Relaxed structures: Y2Cu2GeSn

In Y2Cu2GeSn, every Y atom was replaced by Sc or La. Each began in the structure of Y2Cu2GeSn, and the atoms and the lattice relaxed within its symmetry.

Y2Cu2GeSn (P3m1), relaxed in LDA (GPAW):
{"group": "P3m1", "cell": {"a": 4.31, "c": 7.043}, "sites": [["Cu", "1a", 0, 0, 0.674], ["Cu", "1c", "2/3", "1/3", 0.1958], ["Ge", "1a", 0, 0, 0.2697], ["Sn", "1c", "2/3", "1/3", 0.7641], ["Y", "1b", "1/3", "2/3", 0.0021], ["Y", "1b", "1/3", "2/3", 0.4843]]}

Y2Cu2GeSn (P3m1), relaxed in rMS-RPBEl (VASP):
{"group": "P3m1", "cell": {"a": 4.388, "c": 7.278}, "sites": [["Cu", "1a", 0, 0, 0.6793], ["Cu", "1c", "2/3", "1/3", 0.1999], ["Ge", "1a", 0, 0, 0.2681], ["Sn", "1c", "2/3", "1/3", 0.7607], ["Y", "1b", "1/3", "2/3", 0.4825], ["Y", "1b", "1/3", "2/3", 0.9995]]}

Y2Cu2GeSn (P3m1), relaxed in SCAN (GPAW):
{"group": "P3m1", "cell": {"a": 4.357, "c": 7.237}, "sites": [["Cu", "1a", 0, 0, 0.6762], ["Cu", "1c", "2/3", "1/3", 0.1978], ["Ge", "1a", 0, 0, 0.2683], ["Sn", "1c", "2/3", "1/3", 0.7626], ["Y", "1b", "1/3", "2/3", 0.0012], ["Y", "1b", "1/3", "2/3", 0.4839]]}

Y2Cu2GeSn (P3m1), relaxed in HSE06 (our DFT code):
{"group": "P3m1", "cell": {"a": 4.407, "c": 7.243}, "sites": [["Cu", "1a", 0, 0, 0.6773], ["Cu", "1c", "2/3", "1/3", 0.1987], ["Ge", "1a", 0, 0, 0.2695], ["Sn", "1c", "2/3", "1/3", 0.7631], ["Y", "1b", "1/3", "2/3", 0.4824], ["Y", "1b", "1/3", "2/3", 0.999]]}

Sc2Cu2GeSn (P3m1), relaxed in PBEsol (our DFT code):
{"group": "P3m1", "cell": {"a": 4.236, "c": 6.654}, "sites": [["Cu", "1a", 0, 0, 0.6614], ["Cu", "1c", "2/3", "1/3", 0.1897], ["Ge", "1a", 0, 0, 0.2733], ["Sc", "1b", "1/3", "2/3", 0.0075], ["Sc", "1b", "1/3", "2/3", 0.4872], ["Sn", "1c", "2/3", "1/3", 0.7709]]}

Sc2Cu2GeSn (P3m1), relaxed in LDA (GPAW):
{"group": "P3m1", "cell": {"a": 4.186, "c": 6.584}, "sites": [["Cu", "1a", 0, 0, 0.6614], ["Cu", "1c", "2/3", "1/3", 0.1887], ["Ge", "1a", 0, 0, 0.2734], ["Sc", "1b", "1/3", "2/3", 0.0079], ["Sc", "1b", "1/3", "2/3", 0.4874], ["Sn", "1c", "2/3", "1/3", 0.7713]]}

Sc2Cu2GeSn (P3m1), relaxed in rMS-RPBEl (VASP):
{"group": "P3m1", "cell": {"a": 4.281, "c": 6.748}, "sites": [["Cu", "1a", 0, 0, 0.6631], ["Cu", "1c", "2/3", "1/3", 0.191], ["Ge", "1a", 0, 0, 0.2728], ["Sc", "1b", "1/3", "2/3", 0.0062], ["Sc", "1b", "1/3", "2/3", 0.4868], ["Sn", "1c", "2/3", "1/3", 0.7701]]}

Sc2Cu2GeSn (P3m1), relaxed in SCAN (GPAW):
{"group": "P3m1", "cell": {"a": 4.237, "c": 6.73}, "sites": [["Cu", "1a", 0, 0, 0.6593], ["Cu", "1c", "2/3", "1/3", 0.1878], ["Ge", "1a", 0, 0, 0.2749], ["Sc", "1b", "1/3", "2/3", 0.0082], ["Sc", "1b", "1/3", "2/3", 0.4882], ["Sn", "1c", "2/3", "1/3", 0.7716]]}

Sc2Cu2GeSn (P3m1), relaxed in HSE06 (our DFT code):
{"group": "P3m1", "cell": {"a": 4.28, "c": 6.748}, "sites": [["Cu", "1a", 0, 0, 0.6625], ["Cu", "1c", "2/3", "1/3", 0.1892], ["Ge", "1a", 0, 0, 0.2747], ["Sc", "1b", "1/3", "2/3", 0.0056], ["Sc", "1b", "1/3", "2/3", 0.4866], ["Sn", "1c", "2/3", "1/3", 0.7713]]}

La2Cu2GeSn (P-6m2), relaxed in LDA (GPAW):
{"group": "P-6m2", "cell": {"a": 4.359, "c": 8.053}, "sites": [["Cu", "1c", "1/3", "2/3", 0], ["Cu", "1f", "2/3", "1/3", 0.5], ["Ge", "1e", "2/3", "1/3", 0], ["La", "2g", 0, 0, 0.2389], ["Sn", "1d", "1/3", "2/3", 0.5]]}

La2Cu2GeSn (P3m1), held on the lattice of Y2Cu2GeSn, relaxed in r2SCAN (our DFT code):
{"group": "P3m1", "cell": {"a": 4.384, "c": 7.268}, "sites": [["Cu", "1a", 0, 0, 0.6895], ["Cu", "1c", "2/3", "1/3", 0.2049], ["Ge", "1a", 0, 0, 0.2633], ["La", "1b", "1/3", "2/3", 0.4765], ["La", "1b", "1/3", "2/3", 0.9984], ["Sn", "1c", "2/3", "1/3", 0.7575]]}

La2Cu2GeSn (P3m1), held on the lattice of Y2Cu2GeSn, relaxed in PBEsol (our DFT code):
{"group": "P3m1", "cell": {"a": 4.357, "c": 7.123}, "sites": [["Cu", "1a", 0, 0, 0.6861], ["Cu", "1c", "2/3", "1/3", 0.204], ["Ge", "1a", 0, 0, 0.2647], ["La", "1b", "1/3", "2/3", 0.0004], ["La", "1b", "1/3", "2/3", 0.4764], ["Sn", "1c", "2/3", "1/3", 0.7583]]}

La2Cu2GeSn (P3m1), held on the lattice of Y2Cu2GeSn, relaxed in LDA (GPAW):
{"group": "P3m1", "cell": {"a": 4.31, "c": 7.043}, "sites": [["Cu", "1a", 0, 0, 0.6864], ["Cu", "1c", "2/3", "1/3", 0.2037], ["Ge", "1a", 0, 0, 0.2646], ["La", "1b", "1/3", "2/3", 0.001], ["La", "1b", "1/3", "2/3", 0.4761], ["Sn", "1c", "2/3", "1/3", 0.7582]]}

La2Cu2GeSn (P3m1), held on the lattice of Y2Cu2GeSn, relaxed in SCAN (GPAW):
{"group": "P3m1", "cell": {"a": 4.357, "c": 7.238}, "sites": [["Cu", "1a", 0, 0, 0.69], ["Cu", "1c", "2/3", "1/3", 0.2056], ["Ge", "1a", 0, 0, 0.2628], ["La", "1b", "1/3", "2/3", 0.4765], ["La", "1b", "1/3", "2/3", 0.9986], ["Sn", "1c", "2/3", "1/3", 0.7566]]}

La2Cu2GeSn (P3m1), held on the lattice of Y2Cu2GeSn, relaxed in HSE06 (our DFT code):
{"group": "P3m1", "cell": {"a": 4.407, "c": 7.244}, "sites": [["Cu", "1a", 0, 0, 0.6901], ["Cu", "1c", "2/3", "1/3", 0.2051], ["Ge", "1a", 0, 0, 0.2642], ["La", "1b", "1/3", "2/3", 0.4762], ["La", "1b", "1/3", "2/3", 0.9968], ["Sn", "1c", "2/3", "1/3", 0.7577]]}
